Relaxed structures: GaS

Shear strain was applied to GaS between [1-100] and [0001]. The strain is the decrease of the right angle between them, in hundredths of a radian. Only the atoms relaxed in the strained cells.

GaS (P63/mmc), +1.2% shear strain between [1-100] and [0001], relaxed in HSE06+D3 (VASP):
{"group": "C2/m", "cell": {"a": 6.208, "b": 3.584, "c": 15.814, "beta": 90.69}, "sites": [["Ga", "4i", 0.0016, 0, 0.3276], ["Ga", "4i", 0.002, 0, 0.8276], ["S", "4i", 0.163, 0.5, 0.605], ["S", "4i", 0.1708, 0.5, 0.895]]}

GaS (P63/mmc), +1.2% shear strain between [1-100] and [0001], relaxed in rVV10 (our DFT code):
{"group": "C2/m", "cell": {"a": 6.33, "b": 3.655, "c": 15.404, "beta": 90.69}, "sites": [["Ga", "4i", 0.0016, 0, 0.3305], ["Ga", "4i", 0.002, 0, 0.8305], ["S", "4i", 0.1632, 0.5, 0.5991], ["S", "4i", 0.1705, 0.5, 0.9009]]}

GaS (P63/mmc), +1.2% shear strain between [1-100] and [0001], relaxed in r2SCAN+D3(BJ) (our DFT code):
{"group": "C2/m", "cell": {"a": 6.2, "b": 3.579, "c": 15.505, "beta": 90.69}, "sites": [["Ga", "4i", 0.0015, 0, 0.3285], ["Ga", "4i", 0.0023, 0, 0.8285], ["S", "4i", 0.1632, 0.5, 0.6026], ["S", "4i", 0.1709, 0.5, 0.8974]]}

GaS (P63/mmc), +1.2% shear strain between [1-100] and [0001], relaxed in LDA (CP2K):
{"group": "C2/m", "cell": {"a": 6.142, "b": 3.546, "c": 15.063, "beta": 90.69}, "sites": [["Ga", "4i", 0.0011, 0, 0.3301], ["Ga", "4i", 0.0026, 0, 0.8301], ["S", "4i", 0.1636, 0.5, 0.5982], ["S", "4i", 0.1712, 0.5, 0.9019]]}

GaS (P63/mmc), +2.4% shear strain between [1-100] and [0001], relaxed in HSE06+D3 (VASP):
{"group": "C2/m", "cell": {"a": 6.208, "b": 3.584, "c": 15.815, "beta": 91.38}, "sites": [["Ga", "4i", 0.0028, 0, 0.3277], ["Ga", "4i", 0.0052, 0, 0.8276], ["S", "4i", 0.1599, 0.5, 0.605], ["S", "4i", 0.176, 0.5, 0.895]]}

GaS (P63/mmc), +2.4% shear strain between [1-100] and [0001], relaxed in rVV10 (our DFT code):
{"group": "C2/m", "cell": {"a": 6.33, "b": 3.655, "c": 15.405, "beta": 91.38}, "sites": [["Ga", "4i", 0.0029, 0, 0.3305], ["Ga", "4i", 0.0045, 0, 0.8305], ["S", "4i", 0.1601, 0.5, 0.5992], ["S", "4i", 0.1748, 0.5, 0.9009]]}

GaS (P63/mmc), +2.4% shear strain between [1-100] and [0001], relaxed in r2SCAN+D3(BJ) (our DFT code):
{"group": "C2/m", "cell": {"a": 6.2, "b": 3.579, "c": 15.506, "beta": 91.38}, "sites": [["Ga", "4i", 0.0022, 0, 0.3286], ["Ga", "4i", 0.0056, 0, 0.8285], ["S", "4i", 0.1606, 0.5, 0.6026], ["S", "4i", 0.1761, 0.5, 0.8974]]}

GaS (P63/mmc), +2.4% shear strain between [1-100] and [0001], relaxed in LDA (CP2K):
{"group": "C2/m", "cell": {"a": 6.142, "b": 3.546, "c": 15.064, "beta": 91.38}, "sites": [["Ga", "4i", 0.0011, 0, 0.3302], ["Ga", "4i", 0.0061, 0, 0.83], ["S", "4i", 0.1616, 0.5, 0.598], ["S", "4i", 0.1766, 0.5, 0.9017]]}

GaS (P63/mmc), +3.6% shear strain between [1-100] and [0001], relaxed in HSE06+D3 (VASP):
{"group": "C2/m", "cell": {"a": 6.209, "b": 3.584, "c": 15.816, "beta": 92.06}, "sites": [["Ga", "4i", 0.0011, 0, 0.3278], ["Ga", "4i", 0.0118, 0, 0.8275], ["S", "4i", 0.1596, 0.5, 0.6049], ["S", "4i", 0.1844, 0.5, 0.8948]]}

GaS (P63/mmc), +3.6% shear strain between [1-100] and [0001], relaxed in rVV10 (our DFT code):
{"group": "C2/m", "cell": {"a": 6.331, "b": 3.655, "c": 15.406, "beta": 92.06}, "sites": [["Ga", "4i", 0.0013, 0, 0.3307], ["Ga", "4i", 0.01, 0, 0.8303], ["S", "4i", 0.1598, 0.5, 0.599], ["S", "4i", 0.1823, 0.5, 0.9006]]}

GaS (P63/mmc), +3.6% shear strain between [1-100] and [0001], relaxed in r2SCAN+D3(BJ) (our DFT code):
{"group": "C2/m", "cell": {"a": 6.201, "b": 3.579, "c": 15.507, "beta": 92.06}, "sites": [["Ga", "4i", 0.0014, 0, 0.3287], ["Ga", "4i", 0.0105, 0, 0.8284], ["S", "4i", 0.1595, 0.5, 0.6025], ["S", "4i", 0.183, 0.5, 0.8972]]}

GaS (P63/mmc), +3.6% shear strain between [1-100] and [0001], relaxed in LDA (GPAW):
{"group": "C2/m", "cell": {"a": 6.166, "b": 3.559, "c": 15.074, "beta": 92.06}, "sites": [["Ga", "4i", 0, 0, 0.3306], ["Ga", "4i", 0.0111, 0, 0.8298], ["S", "4i", 0.1607, 0.5, 0.5971], ["S", "4i", 0.1836, 0.5, 0.9021]]}
